Relaxed structures from a DFT study of B on Al's site in AlF3 (R-3c)

They can include metastable forms and reference structures, such as a clean host or a free molecule. Learned potentials proposed many of the starting structures, and made any amorphous part.

A periodic cell (Al15BF48), relaxed in r2SCAN:
64
Lattice="-4.884 -8.4593 0 -9.768 0 0 -4.884 -2.8198 -8.323" pbc="T T T"
B -9.954 -11.068 -7.843
F -13.89 -3.633 -7.509
F -11.925 -5.534 -7.387
F -14.215 -9.872 -7.279
F -16.076 -8.108 -7.267
F -11.175 -8.038 -7.251
F -13.625 -7.41 -7.294
F -8.737 -7.414 -7.256
F -6.912 -5.62 -7.291
F -8.732 -3.852 -7.284
F -11.214 -3.111 -7.329
F -9.378 -9.909 -7.175
F -6.265 -3.026 -7.129
Al -12.245 -4.151 -6.321
Al -14.646 -8.46 -6.245
Al -9.782 -8.394 -6.177
Al -7.36 -4.257 -6.208
F -13.332 -5.181 -5.346
F -10.848 -4.563 -5.259
F -12.706 -2.755 -5.318
F -15.676 -9.521 -5.216
F -10.787 -9.531 -5.217
F -13.226 -8.811 -5.21
F -8.348 -8.758 -5.156
F -15.065 -7.048 -5.202
F -10.228 -7.015 -5.168
F -8.394 -5.322 -5.229
F -7.758 -2.834 -5.178
F -5.979 -4.617 -5.126
Al -14.623 -5.653 -4.159
Al -9.813 -5.592 -4.163
Al -12.204 -1.425 -4.173
Al -12.224 -9.858 -4.132
F -11.23 -2.588 -3.257
F -11.678 -8.42 -3.228
F -13.541 -6.686 -3.211
F -9.338 -4.201 -3.186
F -6.863 -8.496 -3.091
F -8.735 -6.679 -3.133
F -11.198 -5.925 -3.118
F -4.464 -4.227 -3.139
F -6.306 -2.47 -3.115
F -3.863 -1.759 -3.136
F -8.775 -1.741 -3.124
F -6.196 -6.097 -3.003
Al -12.154 -7.078 -2.082
Al -7.351 -7.101 -2.117
Al -9.827 -2.823 -2.088
Al -4.875 -2.816 -2.084
F -12.951 -8.211 -1.126
F -10.603 -7.311 -1.113
F -10.791 -4.043 -1.109
F -8.36 -3.28 -1.115
F -10.436 -1.62 -1.075
F -8.231 -8.157 -1.016
F -7.592 -5.758 -0.978
F -12.649 -5.676 -1.022
F -5.891 -3.873 -1.039
F -3.455 -3.181 -1.045
F -5.258 -1.391 -1.048
F -5.55 -7.719 -0.71
Al -9.748 -8.433 -0.028
Al -12.193 -4.249 -0.027
Al -7.334 -4.226 -0.028

A periodic cell (Al15BF48, charge +2, atomic moments summing to 1.9 μB), relaxed in r2SCAN:
64
Lattice="-4.884 -8.4593 0 -9.768 0 0 -4.884 -2.8198 -8.323" pbc="T T T"
Al -7.383 -7.041 -8.274
B -4.955 -2.707 -7.655
F -13.807 -3.725 -7.37
F -11.238 -3.129 -7.361
F -14.244 -9.859 -7.276
F -16.078 -8.069 -7.295
F -11.182 -8.122 -7.306
F -13.629 -7.405 -7.318
F -11.895 -5.571 -7.336
F -6.912 -5.597 -7.285
F -8.709 -3.842 -7.29
F -9.339 -9.941 -7.179
F -8.786 -7.4 -7.232
F -6.218 -3.011 -7.129
Al -12.191 -4.178 -6.266
Al -14.646 -8.436 -6.249
Al -9.827 -8.375 -6.162
Al -7.381 -4.267 -6.18
F -13.259 -5.198 -5.259
F -10.759 -4.484 -5.266
F -12.671 -2.753 -5.303
F -15.695 -9.468 -5.216
F -10.79 -9.523 -5.193
F -13.215 -8.79 -5.196
F -15.041 -7.017 -5.215
F -10.362 -6.993 -5.207
F -8.375 -5.387 -5.245
F -5.956 -4.579 -5.154
F -7.786 -2.843 -5.172
F -8.391 -8.732 -5.148
Al -7.334 -9.86 -4.186
Al -14.636 -5.631 -4.161
Al -9.826 -5.598 -4.241
Al -7.342 -1.414 -4.172
F -8.885 -6.744 -3.202
F -11.223 -5.797 -3.15
F -9.256 -4.262 -3.204
F -11.164 -2.538 -3.247
F -6.891 -8.482 -3.057
F -11.705 -8.405 -3.143
F -13.582 -6.684 -3.137
F -6.267 -6.087 -3.062
F -4.495 -4.233 -3.111
F -6.339 -2.445 -3.107
F -3.846 -1.778 -3.134
F -8.783 -1.686 -3.111
Al -7.494 -7.033 -2.225
Al -9.728 -2.889 -2.233
Al -12.118 -6.916 -2.145
Al -4.888 -2.803 -2.084
F -12.919 -8.391 -1.341
F -10.697 -7.312 -1.103
F -7.653 -5.697 -1.069
F -10.813 -3.86 -1.082
F -8.376 -3.203 -1.105
F -5.251 -1.355 -1.067
F -8.238 -8.083 -1.017
F -12.647 -5.684 -0.98
F -5.909 -3.842 -1.032
F -3.469 -3.183 -1.024
F -10.531 -1.791 -0.965
F -5.142 -8.157 -0.734
Al -9.743 -8.424 -0.013
Al -7.332 -4.223 -0.027

A periodic cell (Al15BF48, charge -2), relaxed in r2SCAN:
64
Lattice="-4.884 -8.4593 0 -9.768 0 0 -4.884 -2.8198 -8.323" pbc="T T T"
B -9.811 -11.258 -8.311
F -14.268 -9.881 -7.269
F -16.093 -8.089 -7.265
F -11.191 -8.139 -7.311
F -13.632 -7.405 -7.272
F -6.908 -5.598 -7.316
F -11.239 -3.177 -7.307
F -9.045 -9.673 -7.186
F -8.759 -7.251 -7.242
F -11.66 -5.724 -7.242
F -8.893 -3.954 -7.245
F -13.661 -4.359 -7.133
F -6.696 -2.92 -7.144
Al -14.662 -8.457 -6.253
Al -9.747 -8.448 -6.248
Al -12.23 -4.281 -6.244
Al -7.361 -4.196 -6.245
F -12.665 -2.805 -5.251
F -15.69 -9.501 -5.224
F -10.794 -9.545 -5.225
F -13.245 -8.831 -5.222
F -15.045 -7.043 -5.219
F -10.222 -7.041 -5.199
F -8.338 -5.333 -5.207
F -10.759 -4.551 -5.204
F -5.881 -4.563 -5.23
F -8.358 -8.708 -5.075
F -13.108 -5.348 -5.022
F -7.845 -2.888 -5.042
Al -12.222 -9.868 -4.162
Al -9.773 -5.638 -4.16
Al -4.888 -5.637 -4.165
Al -2.454 -1.421 -4.177
F -11.726 -8.395 -3.266
F -11.198 -2.599 -3.294
F -6.403 -5.949 -3.249
F -6.905 -8.485 -3.11
F -13.682 -6.711 -3.086
F -8.782 -6.727 -3.121
F -11.209 -5.951 -3.117
F -9.327 -4.24 -3.118
F -4.503 -4.228 -3.112
F -6.312 -2.449 -3.111
F -3.867 -1.781 -3.119
F -8.765 -1.726 -3.101
Al -12.204 -7.069 -2.08
Al -7.319 -7.037 -2.082
Al -9.816 -2.818 -2.085
Al -4.895 -2.818 -2.082
F -12.941 -8.293 -1.175
F -5.886 -7.089 -1.16
F -10.564 -1.572 -1.217
F -10.687 -7.336 -1.076
F -7.833 -5.586 -1.079
F -10.796 -4.009 -1.083
F -5.914 -3.884 -1.064
F -3.465 -3.172 -1.063
F -5.306 -1.402 -1.067
F -8.338 -8.12 -1.031
F -12.645 -5.65 -1.02
F -8.365 -3.148 -1.024
Al -7.332 -4.226 -0.004
Al -2.451 -4.218 -0.002
Al -4.903 -0.006 -0.001

A periodic cell (Al15BF48, charge -1, atomic moments summing to 0.7 μB), relaxed in r2SCAN:
64
Lattice="-4.884 -8.4593 0 -9.768 0 0 -4.884 -2.8198 -8.323" pbc="T T T"
Al -7.314 -7.018 -8.313
Al -9.774 -2.845 -8.303
F -9.314 -9.796 -7.453
F -14.255 -9.878 -7.283
F -11.207 -8.151 -7.297
F -16.097 -8.114 -7.265
F -13.634 -7.416 -7.282
F -8.767 -7.378 -7.281
F -6.909 -5.618 -7.288
F -8.858 -3.956 -7.254
F -11.217 -3.173 -7.293
F -11.681 -5.725 -7.248
F -13.62 -4.171 -7.217
F -6.62 -2.922 -7.145
Al -12.241 -4.282 -6.265
Al -7.326 -4.172 -6.261
Al -14.656 -8.465 -6.246
Al -9.794 -8.46 -6.249
F -15.671 -9.519 -5.205
F -10.799 -9.523 -5.193
F -13.231 -8.817 -5.201
F -8.358 -8.849 -5.239
F -15.062 -7.054 -5.208
F -10.181 -7.061 -5.19
F -8.318 -5.321 -5.21
F -10.77 -4.574 -5.211
F -5.895 -4.571 -5.194
F -12.66 -2.834 -5.239
F -13.146 -5.369 -5.1
F -7.853 -2.879 -5.057
Al -14.65 -5.634 -4.181
Al -9.747 -5.619 -4.174
Al -12.212 -1.461 -4.182
Al -7.36 -1.435 -4.144
F -11.215 -2.606 -3.255
F -11.834 -8.463 -3.092
F -6.92 -8.486 -3.123
F -13.661 -6.712 -3.101
F -8.752 -6.716 -3.117
F -11.187 -5.984 -3.128
F -6.318 -6.007 -3.136
F -9.335 -4.24 -3.11
F -4.475 -4.238 -3.112
F -6.309 -2.469 -3.112
F -3.87 -1.764 -3.126
F -8.779 -1.734 -3.091
Al -7.316 -7.075 -2.079
Al -12.208 -7.015 -2.092
Al -9.824 -2.811 -2.061
Al -4.883 -2.824 -2.083
F -10.479 -1.526 -1.194
F -5.74 -7.215 -1.055
F -10.779 -4.002 -1.057
F -5.893 -3.898 -1.052
F -5.298 -1.405 -1.065
F -8.33 -8.114 -1.029
F -13.322 -8.015 -1.002
F -10.808 -7.41 -1.035
F -7.723 -5.659 -1.042
F -12.641 -5.623 -1.04
F -8.35 -3.186 -1.041
F -3.457 -3.164 -1.045
B -4.782 -7.945 -0.196
Al -7.332 -4.221 -0.005

A periodic cell (Al15BF48, charge +1, atomic moments summing to 0.9 μB), relaxed in r2SCAN:
64
Lattice="-4.884 -8.4593 0 -9.768 0 0 -4.884 -2.8198 -8.323" pbc="T T T"
B -4.999 -2.675 -7.732
F -11.908 -5.558 -7.357
F -13.844 -3.702 -7.423
F -14.229 -9.862 -7.283
F -16.074 -8.086 -7.281
F -11.177 -8.094 -7.302
F -13.626 -7.409 -7.307
F -8.754 -7.417 -7.254
F -6.913 -5.606 -7.289
F -8.712 -3.837 -7.281
F -11.22 -3.123 -7.345
F -9.353 -9.932 -7.181
F -6.233 -3.016 -7.104
Al -12.223 -4.166 -6.295
Al -14.648 -8.447 -6.248
Al -9.808 -8.386 -6.181
Al -7.366 -4.256 -6.184
F -13.285 -5.202 -5.29
F -10.805 -4.506 -5.266
F -12.696 -2.755 -5.313
F -15.693 -9.492 -5.222
F -10.795 -9.528 -5.224
F -13.234 -8.808 -5.202
F -8.379 -8.741 -5.152
F -15.055 -7.034 -5.207
F -10.3 -6.989 -5.221
F -8.385 -5.349 -5.233
F -5.959 -4.602 -5.14
F -7.771 -2.838 -5.149
Al -17.101 -9.871 -4.188
Al -14.628 -5.65 -4.154
Al -9.838 -5.587 -4.218
Al -12.221 -9.843 -4.14
F -11.188 -2.55 -3.259
F -11.691 -8.387 -3.228
F -8.844 -6.716 -3.187
F -9.299 -4.229 -3.198
F -6.89 -8.482 -3.082
F -13.59 -6.706 -3.145
F -11.229 -5.859 -3.149
F -4.485 -4.236 -3.12
F -6.318 -2.443 -3.105
F -3.852 -1.773 -3.138
F -8.777 -1.693 -3.077
F -6.256 -6.089 -3.048
Al -7.461 -7.053 -2.201
Al -9.783 -2.863 -2.162
Al -12.131 -7.016 -2.123
Al -4.879 -2.809 -2.083
F -12.851 -8.238 -1.095
F -10.621 -7.309 -1.125
F -10.794 -3.975 -1.105
F -8.378 -3.231 -1.098
F -5.243 -1.371 -1.055
F -8.22 -8.112 -1.016
F -12.628 -5.674 -1.016
F -7.637 -5.719 -1.044
F -5.908 -3.85 -1.04
F -3.458 -3.18 -1.038
F -10.536 -1.73 -1.003
F -5.306 -8.023 -0.735
Al -9.738 -8.428 -0.018
Al -7.336 -4.225 -0.029
Al -2.453 -4.237 0

A periodic cell (Al15BF48, charge -1, atomic moments summing to 0.6 μB), relaxed in r2SCAN:
64
Lattice="-4.884 -8.4593 0 -9.768 0 0 -4.884 -2.8198 -8.323" pbc="T T T"
B -10.883 -10.412 -7.857
F -9.629 -9.904 -7.365
F -6.216 -3.267 -7.362
F -14.198 -9.877 -7.302
F -16.061 -8.148 -7.298
F -13.624 -7.387 -7.306
F -8.724 -7.446 -7.297
F -6.907 -5.693 -7.283
F -11.7 -5.631 -7.329
F -8.696 -3.879 -7.317
F -11.156 -3.157 -7.291
F -11.175 -7.972 -7.239
F -13.655 -4.078 -7.212
Al -14.625 -8.47 -6.271
Al -7.3 -4.286 -6.254
Al -12.259 -4.239 -6.309
Al -9.772 -8.407 -6.22
F -8.326 -8.853 -5.275
F -7.664 -2.826 -5.264
F -15.638 -9.533 -5.227
F -10.754 -9.521 -5.22
F -13.194 -8.815 -5.241
F -15.052 -7.073 -5.22
F -10.15 -7.035 -5.17
F -13.143 -5.375 -5.151
F -8.352 -5.289 -5.214
F -10.788 -4.569 -5.231
F -5.89 -4.628 -5.198
F -12.645 -2.823 -5.243
Al -12.193 -9.871 -4.171
Al -14.595 -5.677 -4.171
Al -12.187 -1.455 -4.2
Al -9.803 -5.595 -4.149
F -11.196 -2.582 -3.254
F -11.706 -8.45 -3.214
F -6.92 -8.469 -3.175
F -8.734 -1.774 -3.181
F -13.633 -6.752 -3.128
F -8.747 -6.677 -3.133
F -11.208 -5.984 -3.116
F -6.266 -6.038 -3.103
F -9.33 -4.215 -3.134
F -4.448 -4.243 -3.143
F -6.286 -2.488 -3.149
F -3.856 -1.761 -3.146
Al -12.21 -7.126 -2.056
Al -7.34 -7.075 -2.117
Al -9.796 -2.779 -2.078
Al -4.86 -2.831 -2.104
F -10.422 -1.517 -1.182
F -13.05 -8.216 -1.098
F -8.324 -8.14 -1.075
F -10.677 -7.355 -1.083
F -10.753 -3.999 -1.082
F -5.877 -3.904 -1.082
F -8.323 -3.174 -1.089
F -3.439 -3.188 -1.056
F -5.275 -1.426 -1.057
F -5.923 -7.502 -0.966
F -12.635 -5.665 -1.047
F -7.685 -5.662 -1.038
Al -9.768 -8.464 -0.021
Al -12.171 -4.266 -0.045
Al -7.326 -4.178 -0.031

A periodic cell (Al37BF114), relaxed in r2SCAN:
152
Lattice="0 0 -12.4844 7.326 9.8692 4.1615 12.21 -1.4099 -4.1615" pbc="T T T"
B 12.024 -1.201 -16.168
F 12.604 -0.05 -15.485
Al 12.205 1.468 -14.498
F 6.379 0.314 -13.511
F 11.205 0.363 -13.49
F 8.782 1.063 -13.533
F 13.641 1.106 -13.5
F 11.771 2.859 -13.497
Al 4.902 0.031 -12.505
Al 9.762 -0.002 -12.469
Al 12.216 4.263 -12.459
F 3.43 -0.292 -11.477
F 3.46 3.153 -11.452
F 13.242 3.175 -11.456
F 5.901 3.878 -11.452
F 15.703 7.407 -11.451
F 10.784 -1.07 -11.447
F 8.336 -0.34 -11.434
F 5.329 1.405 -11.424
F 10.191 1.407 -11.431
F 8.359 3.165 -11.447
F 10.807 3.887 -11.4
F 15.684 3.905 -11.443
F 12.641 5.657 -11.426
F 18.141 8.274 -11.304
Al 4.885 2.824 -10.407
Al 9.774 2.811 -10.387
Al 14.672 2.831 -10.411
Al 17.073 7.022 -10.381
Al 12.206 7.072 -10.395
F 1.978 0.045 -9.425
F 6.906 -0.009 -9.354
F 11.801 -0.011 -9.36
F 3.866 1.737 -9.376
F 8.747 1.735 -9.364
F 13.643 1.765 -9.385
F 6.309 2.482 -9.356
F 14.226 4.231 -9.368
F 6.311 5.819 -9.424
F 16.066 5.962 -9.37
F 8.732 6.665 -9.402
F 13.639 6.714 -9.354
F 11.803 8.487 -9.369
F 11.173 2.424 -9.307
F 4.426 4.199 -9.346
F 9.365 4.207 -9.339
F 11.195 6.01 -9.347
F 16.662 8.446 -9.344
Al 2.449 1.423 -8.322
Al 7.315 1.408 -8.331
Al 12.258 1.378 -8.307
Al 4.909 5.636 -8.348
Al 14.643 5.632 -8.319
Al 9.739 5.659 -8.346
F 8.079 9.056 -7.495
F 10.059 7.153 -7.359
F 3.45 0.331 -7.308
F 8.356 0.342 -7.278
F 13.296 0.333 -7.317
F 1.015 1.067 -7.296
F 5.899 1.06 -7.284
F 2.877 2.821 -7.283
F 7.746 2.805 -7.287
F 12.612 2.82 -7.285
F 5.892 4.574 -7.267
F 10.778 4.638 -7.268
F 15.665 4.554 -7.307
F 8.339 5.287 -7.275
F 13.225 5.296 -7.275
F 15.073 7.048 -7.286
F 5.32 7.073 -7.297
F 13.21 8.808 -7.279
F 10.891 0.949 -7.166
Al 9.757 -0.066 -6.268
Al 9.757 8.531 -6.29
Al 4.88 -0.015 -6.25
Al 7.326 4.217 -6.248
Al 12.209 4.232 -6.245
Al 14.648 8.455 -6.244
F 16.642 5.645 -5.263
F 8.67 7.491 -5.323
F 6.339 -0.361 -5.227
F 4.478 1.397 -5.216
F 14.257 1.404 -5.218
F 6.322 3.151 -5.208
F 11.204 3.159 -5.205
F 8.764 3.819 -5.221
F 3.886 3.886 -5.213
F 13.63 3.877 -5.199
F 6.934 5.633 -5.204
F 11.788 5.639 -5.199
F 13.625 7.388 -5.222
F 18.518 7.391 -5.226
F 6.284 8.117 -5.194
F 11.155 8.112 -5.232
F 16.079 8.117 -5.187
F 9.498 1.298 -5.147
F 11.548 -0.665 -4.877
Al 4.89 2.809 -4.166
Al 9.794 2.805 -4.155
Al 14.656 2.795 -4.182
Al 17.103 7.009 -4.181
Al 7.326 7.055 -4.177
Al 12.202 7.054 -4.176
F 2.982 0.026 -3.236
F 8.379 6.007 -3.174
F 12.632 8.471 -3.161
F 7.765 -0.005 -3.137
F 5.92 1.741 -3.132
F 10.807 1.755 -3.09
F 8.363 2.449 -3.137
F 13.224 2.437 -3.118
F 3.476 2.496 -3.133
F 5.322 4.226 -3.138
F 10.197 4.23 -3.127
F 15.05 4.211 -3.13
F 13.225 5.996 -3.125
F 5.909 6.698 -3.134
F 10.787 6.713 -3.127
F 15.669 6.693 -3.136
F 17.547 8.409 -3.088
F 7.751 8.465 -3.148
Al 2.51 1.364 -2.083
Al 7.338 1.401 -2.081
Al 4.886 5.627 -2.097
Al 9.774 5.648 -2.082
Al 14.66 5.629 -2.094
Al 7.335 9.864 -2.084
F 1.711 0.254 -1.101
F 4.035 1.154 -1.093
F 8.755 4.568 -1.072
F 6.313 5.284 -1.059
F 16.089 5.279 -1.059
F 11.206 8.759 -1.087
F 8.765 9.519 -1.065
F 6.93 2.812 -1.044
F 3.876 4.574 -1.05
F 13.632 4.586 -1.043
F 11.195 5.309 -1.025
F 9.347 7.05 -1.05
F 14.264 7.048 -1.044
F 16.148 8.775 -1.015
Al 7.334 4.235 -0.002
Al 9.768 8.464 0.007
Al 14.662 8.454 -0.003
F 5.883 7.282 0.915
F 7.764 5.638 1.011
F 10.793 7.393 1.034
F 8.337 8.12 1.027
F 13.244 8.115 1.041
Al 7.278 7.05 2.073
F 6.655 8.254 3.081

A periodic cell (Al37BF114, charge -1, atomic moments summing to 0.7 μB), relaxed in r2SCAN:
152
Lattice="0 0 -12.4844 7.326 9.8692 4.1615 12.21 -1.4099 -4.1615" pbc="T T T"
F 12.668 0.084 -15.784
Al 12.189 1.402 -14.575
F 13.623 1.009 -13.573
F 11.183 0.331 -13.543
F 6.285 0.355 -13.516
F 8.744 1.052 -13.517
F 11.795 2.808 -13.522
Al 4.864 -0.014 -12.461
Al 9.753 -0.025 -12.48
Al 12.206 4.231 -12.49
F 10.185 1.412 -11.457
F 13.218 3.163 -11.456
F 10.775 3.882 -11.452
F 15.666 3.886 -11.454
F 12.627 5.642 -11.457
F 10.791 -1.053 -11.432
F 3.465 -0.369 -11.424
F 8.338 -0.305 -11.379
F 5.284 1.415 -11.442
F 8.326 3.147 -11.442
F 5.886 3.879 -11.441
F 15.549 7.318 -11.4
F 17.798 8.363 -11.302
Al 4.874 2.824 -10.391
Al 9.758 2.817 -10.408
Al 14.656 2.822 -10.424
Al 12.207 7.049 -10.406
Al 17.1 7.106 -10.421
F 11.8 0.002 -9.366
F 3.866 1.741 -9.366
F 8.755 1.743 -9.359
F 13.639 1.761 -9.377
F 6.308 2.462 -9.355
F 11.197 2.475 -9.375
F 9.348 4.223 -9.368
F 14.235 4.228 -9.379
F 6.312 5.857 -9.394
F 11.198 5.965 -9.387
F 16.098 5.965 -9.365
F 8.744 6.694 -9.366
F 13.637 6.707 -9.368
F 11.791 8.453 -9.357
F 2.041 -0.042 -9.332
F 6.897 -0.015 -9.331
F 4.445 4.216 -9.342
F 16.562 8.396 -9.201
Al 2.438 1.376 -8.336
Al 7.329 1.4 -8.311
Al 12.207 1.415 -8.337
Al 14.669 5.646 -8.342
Al 4.903 5.665 -8.322
Al 9.762 5.656 -8.33
F 3.466 0.35 -7.26
F 8.35 0.331 -7.27
F 13.233 0.359 -7.302
F 1.015 1.065 -7.279
F 5.905 1.058 -7.262
F 10.774 1.054 -7.301
F 2.838 2.816 -7.31
F 7.742 2.815 -7.281
F 12.633 2.811 -7.284
F 10.781 4.532 -7.312
F 5.888 4.572 -7.266
F 15.658 4.552 -7.302
F 8.348 5.286 -7.277
F 13.227 5.289 -7.299
F 15.067 7.044 -7.27
F 5.294 7.07 -7.292
F 13.239 8.808 -7.274
F 10.307 6.965 -7.246
F 8.369 8.561 -7.195
Al 12.203 4.234 -6.26
Al 4.893 -0.013 -6.222
Al 9.789 -0.025 -6.231
Al 7.327 4.237 -6.249
Al 9.741 8.393 -6.247
Al 14.661 8.455 -6.225
F 16.632 5.659 -5.256
F 6.334 -0.352 -5.194
F 11.357 -0.144 -5.214
F 4.476 1.403 -5.188
F 9.367 1.396 -5.204
F 14.233 1.447 -5.222
F 6.324 3.155 -5.202
F 11.199 3.162 -5.204
F 3.874 3.872 -5.219
F 8.755 3.873 -5.206
F 13.633 3.897 -5.207
F 6.911 5.629 -5.196
F 11.791 5.634 -5.209
F 13.648 7.384 -5.189
F 18.523 7.401 -5.204
F 6.32 8.114 -5.196
F 11.216 8.115 -5.194
F 16.089 8.12 -5.178
F 8.841 7.304 -5.086
B 12.302 -0.889 -4.356
Al 4.896 2.824 -4.169
Al 9.763 2.815 -4.167
Al 14.648 2.839 -4.159
Al 12.203 7.045 -4.164
Al 17.108 7.022 -4.157
Al 7.331 7.055 -4.175
F 2.819 -0.008 -3.075
F 7.726 -0.011 -3.102
F 5.893 1.757 -3.114
F 10.772 1.758 -3.12
F 3.464 2.481 -3.126
F 8.334 2.462 -3.125
F 13.215 2.5 -3.113
F 5.3 4.231 -3.129
F 10.172 4.224 -3.125
F 15.071 4.241 -3.128
F 8.299 5.959 -3.083
F 13.222 5.977 -3.125
F 5.895 6.706 -3.128
F 10.777 6.689 -3.119
F 15.671 6.71 -3.121
F 12.623 8.443 -3.097
F 17.534 8.44 -3.1
F 7.744 8.452 -3.105
Al 2.442 1.442 -2.09
Al 7.32 1.402 -2.07
Al 9.75 5.634 -2.082
Al 14.658 5.649 -2.081
Al 4.881 5.65 -2.092
Al 7.331 9.864 -2.08
F 16.079 5.287 -1.052
F 14.236 7.06 -1.058
F 1.32 0.46 -1.011
F 3.827 1.054 -1.02
F 6.909 2.821 -1.039
F 3.869 4.584 -1.042
F 8.759 4.558 -1.03
F 13.634 4.578 -1.048
F 6.304 5.287 -1.047
F 11.189 5.285 -1.048
F 9.357 7.049 -1.048
F 11.193 8.814 -1.007
F 16.118 8.804 -1.011
F 8.761 9.534 -1.034
Al 7.32 4.237 0.011
Al 9.745 8.449 0.019
Al 14.672 8.439 0.024
F 5.874 7.249 0.896
F 3.443 3.171 1.04
F 7.758 5.625 1.044
F 10.771 7.389 1.045
F 8.32 8.091 1.019
F 13.187 8.126 1.024
Al 7.27 7.052 2.097
F 6.639 8.356 2.947

A periodic cell (Al15BF48), relaxed in r2SCAN:
64
Lattice="-4.884 -8.4593 0 -9.768 0 0 -4.884 -2.8198 -8.323" pbc="T T T"
B -9.784 -11.262 -8.297
F -9.459 -9.99 -7.386
F -13.684 -3.734 -7.38
F -6.155 -3.2 -7.382
F -14.218 -9.862 -7.294
F -16.081 -8.132 -7.292
F -8.764 -7.467 -7.333
F -13.651 -7.386 -7.295
F -11.848 -5.597 -7.332
F -8.684 -3.856 -7.33
F -11.211 -8.094 -7.248
F -6.92 -5.666 -7.246
F -11.165 -3.161 -7.247
Al -9.769 -8.506 -6.274
Al -12.256 -4.2 -6.282
Al -7.28 -4.21 -6.274
Al -14.649 -8.46 -6.243
F -8.314 -8.877 -5.292
F -13.294 -5.282 -5.29
F -7.685 -2.764 -5.29
F -15.644 -9.549 -5.198
F -10.757 -9.514 -5.173
F -13.208 -8.777 -5.199
F -15.096 -7.055 -5.198
F -10.098 -7.074 -5.206
F -8.355 -5.208 -5.202
F -10.847 -4.633 -5.209
F -5.912 -4.564 -5.174
F -12.627 -2.842 -5.174
Al -12.208 -9.869 -4.163
Al -14.648 -5.642 -4.164
Al -9.771 -5.635 -4.154
Al -12.206 -1.411 -4.164
F -6.906 -8.437 -3.155
F -13.619 -6.719 -3.156
F -8.772 -1.767 -3.158
F -8.689 -6.644 -3.111
F -11.183 -6.069 -3.115
F -9.436 -4.2 -3.111
F -4.437 -4.226 -3.131
F -6.32 -2.502 -3.13
F -3.887 -1.731 -3.13
F -11.839 -8.514 -3.043
F -6.238 -6 -3.038
F -11.219 -2.407 -3.041
Al -4.88 -2.82 -2.085
Al -12.261 -7.08 -2.042
Al -7.276 -7.079 -2.047
Al -9.766 -2.757 -2.04
F -8.362 -8.122 -1.079
F -12.614 -5.613 -1.077
F -8.316 -3.186 -1.079
F -13.364 -8.074 -0.951
F -10.84 -7.422 -0.997
F -7.68 -5.685 -0.994
F -5.879 -3.894 -1.033
F -10.767 -3.817 -0.991
F -3.45 -3.148 -1.034
F -5.311 -1.419 -1.031
F -10.078 -1.302 -0.951
F -5.847 -7.543 -0.943
Al -12.207 -4.231 -0.003
Al -7.324 -4.229 -0.004
Al -4.881 0 -0.003

A periodic cell (Al15BF48), relaxed in HSE06:
64
Lattice="-4.884 -8.4593 0 -9.768 0 0 -4.884 -2.8198 -8.323" pbc="T T T"
B -9.957 -11.065 -7.832
F -13.891 -3.618 -7.517
F -11.944 -5.529 -7.386
F -14.226 -9.873 -7.281
F -16.07 -8.101 -7.269
F -11.168 -8.022 -7.252
F -13.622 -7.424 -7.301
F -8.734 -7.431 -7.262
F -6.924 -5.619 -7.293
F -8.729 -3.847 -7.285
F -11.215 -3.132 -7.342
F -9.387 -9.91 -7.174
F -6.259 -3.029 -7.124
Al -12.242 -4.15 -6.314
Al -14.646 -8.462 -6.247
Al -9.784 -8.395 -6.176
Al -7.362 -4.258 -6.209
F -13.34 -5.174 -5.354
F -10.853 -4.577 -5.261
F -12.698 -2.754 -5.324
F -15.686 -9.51 -5.222
F -10.8 -9.519 -5.224
F -13.233 -8.819 -5.209
F -8.355 -8.762 -5.154
F -15.049 -7.047 -5.206
F -10.217 -7.013 -5.17
F -8.406 -5.315 -5.238
F -7.744 -2.837 -5.175
F -5.988 -4.634 -5.129
Al -14.623 -5.654 -4.16
Al -9.814 -5.591 -4.161
Al -12.206 -1.425 -4.175
Al -12.225 -9.857 -4.132
F -11.225 -2.579 -3.265
F -11.687 -8.418 -3.231
F -13.535 -6.67 -3.21
F -9.347 -4.202 -3.186
F -6.878 -8.496 -3.087
F -8.727 -6.664 -3.132
F -11.188 -5.936 -3.111
F -4.481 -4.231 -3.136
F -6.301 -2.459 -3.112
F -3.858 -1.768 -3.137
F -8.76 -1.747 -3.111
F -6.189 -6.104 -2.996
Al -12.155 -7.081 -2.077
Al -7.354 -7.098 -2.118
Al -9.831 -2.822 -2.089
Al -4.872 -2.815 -2.085
F -12.949 -8.198 -1.129
F -10.604 -7.325 -1.115
F -10.792 -4.04 -1.106
F -8.364 -3.287 -1.113
F -10.418 -1.627 -1.082
F -8.226 -8.143 -1.007
F -7.574 -5.757 -0.98
F -12.642 -5.679 -1.017
F -5.896 -3.853 -1.03
F -3.461 -3.192 -1.042
F -5.249 -1.392 -1.047
F -5.545 -7.733 -0.699
Al -9.746 -8.432 -0.029
Al -12.19 -4.251 -0.029
Al -7.336 -4.224 -0.027
